Relaxed structures: BaYCu2O5

In BaYCu2O5, every Cu atom was replaced by Li, Ag or Au. Each began in the structure of BaYCu2O5, and the atoms and the lattice relaxed within its symmetry.

BaYCu2O5 (P4/mmm), relaxed in r2SCAN (GPAW):
{"group": "P4/mmm", "cell": {"a": 3.87, "c": 7.457}, "sites": [["Ba", "1d", 0.5, 0.5, 0.5], ["Cu", "2g", 0, 0, 0.2302], ["O", "1b", 0, 0, 0.5], ["O", "4i", 0, 0.5, 0.1878], ["Y", "1c", 0.5, 0.5, 0]]}

BaYAg2O5 (P4/mmm), held on the lattice of BaYCu2O5, relaxed in PBE (VASP):
{"group": "P4/mmm", "cell": {"a": 3.892, "c": 7.564}, "sites": [["Ag", "2g", 0, 0, 0.2126], ["Ba", "1d", 0.5, 0.5, 0.5], ["O", "1b", 0, 0, 0.5], ["O", "4i", 0, 0.5, 0.1791], ["Y", "1c", 0.5, 0.5, 0]]}
